Relaxed structures: KCdSbCl6

In KCdSbCl6, a fraction x of the Cl atoms was replaced by Br. Every composition used one cell of 9 atoms with 6 of these sites, and the atoms and the lattice relaxed.

KCdSbCl6 (P312), relaxed in PBEsol+D3(BJ) (GPAW):
{"group": "P312", "cell": {"a": 6.79, "c": 6.346}, "sites": [["Cd", "1d", "1/3", "2/3", 0.5], ["Cl", "6l", 0.0047, 0.3747, 0.262], ["K", "1a", 0, 0, 0], ["Sb", "1f", "2/3", "1/3", 0.5]]}

KCdSbCl6 (P312), relaxed in LDA (CP2K):
{"group": "P312", "cell": {"a": 6.825, "c": 6.28}, "sites": [["Cd", "1d", "1/3", "2/3", 0.5], ["Cl", "6l", 0.0049, 0.3767, 0.258], ["K", "1a", 0, 0, 0], ["Sb", "1f", "2/3", "1/3", 0.5]]}

KCdSbBr3Cl3 (P1), relaxed in PBEsol (our DFT code):
9
Lattice="-3.4979 6.0558 0.0053 -3.4897 -6.051 -0.0173 0.012 0.0131 6.9373" pbc="T T T"
Br -4.686 -3.82 1.839
Br -4.444 0.005 1.848
Cl -1.248 -2.145 2.057
Cd -3.466 -1.98 3.474
Sb -3.471 2.059 3.482
Cl -5.632 -2.23 4.958
Cl -2.613 0.024 4.962
Br -2.191 -3.709 5.186
K -0.129 -0.227 6.81

KCdSbBr3Cl3 (P1), relaxed in LDA (CP2K) (doubtful: it relaxed to a cell whose proportions differ from the given one's by over 8%):
9
Lattice="-3.5794 6.0456 0.0204 -3.4134 -5.9499 -0.0359 0.0162 0.0321 6.2528" pbc="T T T"
Br -4.504 -3.957 1.616
Br -4.683 0.01 1.594
Cl -1.103 -1.798 1.87
Cd -3.418 -1.92 3.008
Sb -3.516 2.104 3.129
Cl -5.468 -2.366 4.667
Cl -2.898 0.111 4.668
Br -2.015 -3.437 4.888
K -0.12 -0.199 5.705

KCdSbBr5Cl (P1), relaxed in PBEsol (our DFT code):
9
Lattice="-3.4828 6.1447 0.0757 -3.5851 -6.2039 -0.1462 0.0711 0.129 7.0769" pbc="T T T"
Br -4.75 -3.903 1.86
Br -1.278 -2.139 1.89
Br -4.496 0.023 1.928
Cd -3.528 -2.034 3.477
Sb -3.495 2.082 3.554
Cl -2.219 -3.811 4.94
Br -2.658 -0.051 5.189
Br -2.138 3.852 5.263
K -3.456 -5.959 6.779

KCdSbBr6 (P312), relaxed in PBEsol (our DFT code):
{"group": "P312", "cell": {"a": 7.166, "c": 7.123}, "sites": [["Br", "6l", 0.0049, 0.3722, 0.2735], ["Cd", "1d", "1/3", "2/3", 0.5], ["K", "1a", 0, 0, 0], ["Sb", "1f", "2/3", "1/3", 0.5]]}

KCdSbBr6 (P312), relaxed in PBEsol+D3(BJ) (GPAW):
{"group": "P312", "cell": {"a": 7.11, "c": 6.668}, "sites": [["Br", "6l", 0.0054, 0.3755, 0.2573], ["Cd", "1d", "1/3", "2/3", 0.5], ["K", "1a", 0, 0, 0], ["Sb", "1f", "2/3", "1/3", 0.5]]}

KCdSbBr6 (P312), relaxed in LDA (CP2K):
{"group": "P312", "cell": {"a": 7.149, "c": 6.648}, "sites": [["Br", "6l", 0.0057, 0.3769, 0.2553], ["Cd", "1d", "1/3", "2/3", 0.5], ["K", "1a", 0, 0, 0], ["Sb", "1f", "2/3", "1/3", 0.5]]}
